PdPt3Ga8 (Pm-3m)

This crystal was modelled from PtSn2 (Fm-3m) by replacing 25% of the Pt by Pd in an ordered pattern, then replacing Sn by Ga.

We optimised the atoms and lattice with plane-wave r2SCAN in VASP, keeping the symmetry. For comparison we relaxed it with PBEsol (VASP) and the machine-learned potential SevenNet-l3i5.

Computing times, on virtual CPUs of a shared Intel Xeon server
Method | k-points | One run
r2SCAN (VASP) | 5×5×5 | 3.4 min on 1 CPU
PBEsol (VASP) | 5×5×5 | 1.7 min on 1 CPU
SevenNet-l3i5 | n/a | under 1 s on 1 CPU
One run is the wall time to compute the 12-atom cell from scratch, at fixed geometry with those k-points, plus any analysis of its bands, orbitals and charges, which differs between methods.

In a related crystal, the refractive index at 589 nm and density of states within 0.4 eV of E_F still moved on a denser k-mesh. Optical values are for the mean permittivity over polarisations, from direct transitions, broadened by 0.1 eV or more, and lack excitons, local fields and phonons. They have a k-mesh of their own (8×8×8), which can leave them a few per cent off. Free electrons have Gaussian fillings of 0.2 eV here, and an assumed damping of 0.1 eV. In tests on known metals, the reflectance of orange or red light was typically 5 points off, but up to 30 in coloured ones such as copper and gold. A good reflector's index mostly follows from the damping, and can be several times off. In tests on known crystals, the index and extinction at 193 nm were typically 0.1 off, and at times 0.6. The density of states is a broadened average over interpolated bands, and can be 20% or more from the value at the Fermi level itself.

Cubic, Pm-3m (No. 221), with a = 5.931 Å
Ga 8g (0.250, 0.250, 0.250)
Pd 1a (0, 0, 0)
Pt 3c (0, 1/2, 1/2)

At 0 K, SevenNet-l3i5 finds no imaginary vibration at the zone centre.

Formation energy (eV/atom): r2SCAN gives −0.589, PBEsol gives −0.548, SevenNet-l3i5 gives −0.548
Volume per atom (Å³): r2SCAN gives 17.39, PBEsol gives 17.25, SevenNet-l3i5 gives 18.08
Reflectance at 589 nm (%): r2SCAN gives 73.2, PBEsol gives 60.1
Refractive index at 589 nm: r2SCAN gives 0.81, PBEsol gives 1.17
Extinction coefficient at 193 nm: r2SCAN gives 1.54, PBEsol gives 1.74
Bulk modulus (GPa): SevenNet-l3i5 gives 92
Density of states within 0.4 eV of E_F (states/eV per atom): r2SCAN gives 0.34, PBEsol gives 0.37

It has no band gap in r2SCAN.